Relaxed structures: Cd5STe4

In Cd5STe4, one Cd atom in 15 (site 4 of 5) was replaced by Al, In or Sb. All runs used one cell of 30 atoms, in which the atoms and the lattice relaxed.

Cd5STe4 (Cm), relaxed in PBE (VASP):
{"group": "Cm", "cell": {"a": 7.944, "b": 4.586, "c": 18.902, "beta": 98.09}, "sites": [["Cd", "2a", 0.0048, 0, 0.0147], ["Cd", "2a", 0.1026, 0.5, 0.8074], ["Cd", "2a", 0.2004, 0, 0.6003], ["Cd", "2a", 0.2976, 0.5, 0.3931], ["Cd", "2a", 0.3951, 0, 0.1859], ["S", "2a", 0.0505, 0, 0.1521], ["Te", "2a", 0.1531, 0.5, 0.9598], ["Te", "2a", 0.2509, 0, 0.7526], ["Te", "2a", 0.3487, 0.5, 0.5455], ["Te", "2a", 0.4461, 0, 0.3387]]}

Al substituting for Cd (site 4 of 5) in Cd5STe4 (Cm), 1 in 15, spin-polarized, relaxed in PBE (VASP):
30
Lattice="0.0034 7.9419 -0.001 6.8796 -3.968 -0.001 -2.2902 -1.3222 -18.709" pbc="T T T"
Te 4.587 -2.622 -17.941
Te 2.315 1.314 -17.941
Te -0.011 5.287 -17.94
Cd 4.59 -2.638 -15.115
Cd 2.303 1.324 -15.115
Cd 0.002 5.295 -15.114
Te 0.005 0.003 -14.096
Te 2.3 3.974 -14.097
Te 4.593 0.005 -13.916
Cd 0.007 0.005 -11.266
Cd 2.303 3.975 -11.267
Al 4.593 0.005 -11.229
Te 2.422 -1.248 -10.281
Te 4.597 2.51 -10.282
Te -0.115 2.725 -10.281
Cd 2.33 -1.302 -7.335
Cd 4.59 2.605 -7.335
Cd -0.037 2.671 -7.334
Te 4.587 -2.677 -6.359
Te 2.267 1.341 -6.359
Te 0.032 5.312 -6.353
Cd 4.584 -2.65 -3.422
Cd 2.289 1.325 -3.422
Cd 0.003 5.295 -3.415
S 4.583 -0.001 -2.855
S -0.001 0.003 -2.842
S 2.298 3.97 -2.843
Cd -0.003 0.015 -0.29
Cd 4.569 -0.009 -0.301
Cd 2.307 3.962 -0.291

In substituting for Cd (site 4 of 5) in Cd5STe4 (Cm), 1 in 15, relaxed in PBE (VASP):
30
Lattice="0.0008 7.9668 0.0005 6.8998 -3.9827 0.0005 -2.3025 -1.3293 -18.8313" pbc="T T T"
Te 4.597 -2.662 -18.094
Te 2.293 1.329 -18.094
Te -0.002 5.31 -18.095
Cd 4.601 -2.672 -15.253
Cd 2.286 1.337 -15.253
Cd 0.016 5.32 -15.254
Te 0.001 0.001 -14.194
Te 4.601 0.001 -14.235
Te 2.301 3.984 -14.193
Cd 0.003 0 -11.35
In 4.602 0.002 -11.285
Cd 2.302 3.986 -11.349
Te 2.242 -1.361 -10.238
Te 0.062 2.622 -10.239
Te 4.602 2.727 -10.239
Cd 2.284 -1.337 -7.343
Cd 0.011 2.647 -7.346
Cd 4.598 2.67 -7.346
Te 4.598 -2.643 -6.355
Te 2.31 1.321 -6.355
Te -0.015 5.302 -6.354
Cd 4.597 -2.655 -3.462
Cd 2.299 1.325 -3.462
Cd -0.005 5.308 -3.461
S -0.002 -0.003 -2.865
S 4.599 0 -2.856
S 2.297 3.983 -2.864
Cd -0.002 -0.004 -0.301
Cd 4.6 0 -0.293
Cd 2.296 3.983 -0.3

Sb substituting for Cd (site 4 of 5) in Cd5STe4 (Cm), 1 in 15, spin-polarized, relaxed in PBE (VASP):
30
Lattice="0.0184 7.9397 0.0529 6.8852 -3.9539 0.0529 -2.5205 -1.4552 -19.0358" pbc="T T T"
Te 4.338 -2.813 -18.265
Te 2.022 1.199 -18.265
Te -0.231 5.153 -18.183
Cd 4.315 -2.932 -15.431
Cd 1.907 1.238 -15.431
Cd -0.212 5.164 -15.312
Te 4.247 -0.191 -14.648
Te -0.28 -0.144 -14.249
Te 2.043 3.805 -14.196
Sb 4.352 -0.131 -11.669
Cd -0.159 0.053 -11.365
Cd 2.274 3.811 -11.312
Te 2.121 -1.418 -10.34
Te -0.052 2.635 -10.195
Te 4.563 2.613 -10.143
Cd 2.338 -1.293 -7.394
Cd 0.068 2.644 -7.335
Cd 4.631 2.712 -7.282
Te 0.046 5.313 -6.362
Te 4.613 -2.595 -6.321
Te 2.349 1.328 -6.321
Cd 0.019 5.297 -3.475
Cd 4.585 -2.625 -3.439
Cd 2.308 1.319 -3.439
S -0.002 -0.009 -2.878
S 4.602 0.014 -2.806
S 2.298 3.978 -2.826
Cd 2.26 3.984 -0.263
Cd 0.003 7.894 -0.263
Cd 4.562 -0.009 -0.24
